Relaxed structures: PtAuSn4

In PtAuSn4, one Sn atom in 16 (10-fold site) was replaced by Ga, Pb or Bi. All runs used one cell of 24 atoms, in which the atoms and the lattice relaxed.

PtAuSn4 (R-3m), relaxed in PBE (GPAW):
{"group": "R-3m", "cell": {"a": 4.703, "c": 23.248}, "sites": [["Au", "3a", 0, 0, 0], ["Pt", "3b", 0, 0, 0.5], ["Sn", "6c", 0, 0, 0.1275], ["Sn", "6c", 0, 0, 0.3784]]}

Ga substituting for Sn (10-fold site) in PtAuSn4 (R-3m), 1 in 16, relaxed in PBE (GPAW):
{"group": "R3m", "cell": {"a": 9.358, "c": 23.145}, "sites": [["Au", "3a", 0, 0, 0.0027], ["Au", "9b", 0.1678, 0.3356, 0.3333], ["Ga", "3a", 0, 0, 0.131], ["Pt", "3a", 0, 0, 0.4995], ["Pt", "9b", 0.1712, 0.3424, 0.8325], ["Sn", "3a", 0, 0, 0.3776], ["Sn", "3a", 0, 0, 0.6212], ["Sn", "3a", 0, 0, 0.8724], ["Sn", "9b", 0.0039, 0.502, 0.871], ["Sn", "9b", 0.1667, 0.3334, 0.9549], ["Sn", "9b", 0.1671, 0.3342, 0.4607], ["Sn", "9b", 0.1701, 0.3402, 0.7128]]}

Pb substituting for Sn (10-fold site) in PtAuSn4 (R-3m), 1 in 16, relaxed in PBE (GPAW):
{"group": "R3m", "cell": {"a": 9.458, "c": 23.163}, "sites": [["Au", "3a", 0, 0, 0.0035], ["Au", "9b", 0.001, 0.5005, 0.0003], ["Pb", "3a", 0, 0, 0.873], ["Pt", "3a", 0, 0, 0.4993], ["Pt", "9b", 0.1724, 0.3448, 0.8323], ["Sn", "3a", 0, 0, 0.1277], ["Sn", "3a", 0, 0, 0.3779], ["Sn", "3a", 0, 0, 0.6217], ["Sn", "9b", 0.0005, 0.5002, 0.1278], ["Sn", "9b", 0.0007, 0.5003, 0.3778], ["Sn", "9b", 0.167, 0.334, 0.2054], ["Sn", "9b", 0.1674, 0.3349, 0.9553]]}

Bi substituting for Sn (10-fold site) in PtAuSn4 (R-3m), 1 in 16, relaxed in PBE (GPAW) (doubtful):
{"group": "R3m", "cell": {"a": 9.419, "c": 23.417}, "sites": [["Au", "3a", 0, 0, 0.9967], ["Au", "9b", 0.1671, 0.3342, 0.3331], ["Bi", "3a", 0, 0, 0.1264], ["Pt", "3a", 0, 0, 0.5003], ["Pt", "9b", 0.0108, 0.5054, 0.501], ["Sn", "3a", 0, 0, 0.3789], ["Sn", "3a", 0, 0, 0.6211], ["Sn", "3a", 0, 0, 0.873], ["Sn", "9b", 0.0003, 0.5002, 0.1275], ["Sn", "9b", 0.0033, 0.5017, 0.3783], ["Sn", "9b", 0.1668, 0.3337, 0.9547], ["Sn", "9b", 0.1675, 0.335, 0.2066]]}
